Relaxed structures: HfTi3N4

The amount of C in HfTi3N4 was varied, by putting it in place of one N atom (next to 6 Ti) in cells of 32, 16 and 8 atoms. In each cell the atoms and the lattice relaxed.

C substituting for N (next to 6 Ti) in HfTi3N4 (P4/mmm), 6.25% C, relaxed in PBE (VASP):
{"group": "I4/mmm", "cell": {"a": 6.148, "c": 17.383}, "sites": [["C", "2a", 0, 0, 0], ["Hf", "8f", 0.25, 0.25, 0.25], ["N", "2b", 0, 0, 0.5], ["N", "4c", 0, 0.5, 0], ["N", "4d", 0, 0.5, 0.25], ["N", "4e", 0, 0, 0.2507], ["N", "16m", 0.2495, 0.2495, 0.3775], ["Ti", "4e", 0, 0, 0.1183], ["Ti", "4e", 0, 0, 0.3828], ["Ti", "8g", 0, 0.5, 0.1188], ["Ti", "8h", 0.2466, 0.2466, 0]]}

C substituting for N (next to 6 Ti) in HfTi3N4 (P4/mmm), 12.5% C, relaxed in PBE (VASP):
{"group": "I4/mmm", "cell": {"a": 4.358, "c": 17.389}, "sites": [["C", "2a", 0, 0, 0], ["Hf", "4d", 0, 0.5, 0.25], ["N", "2b", 0, 0, 0.5], ["N", "4e", 0, 0, 0.2514], ["N", "8g", 0, 0.5, 0.123], ["Ti", "4c", 0, 0.5, 0], ["Ti", "4e", 0, 0, 0.1175], ["Ti", "4e", 0, 0, 0.3835]]}

C substituting for N (next to 6 Ti) in HfTi3N4 (P4/mmm), 25% C, relaxed in PBE (VASP):
8
Lattice="-3.0854 0 0 0 -3.0854 0 0 0 8.7339" pbc="T T T"
Hf -1.543 -1.543 0
N 0 0 0
N -1.543 -1.543 2.207
Ti 0 0 2.325
Ti -1.543 -1.543 4.367
C 0 0 4.367
Ti 0 0 6.409
N -1.543 -1.543 6.527
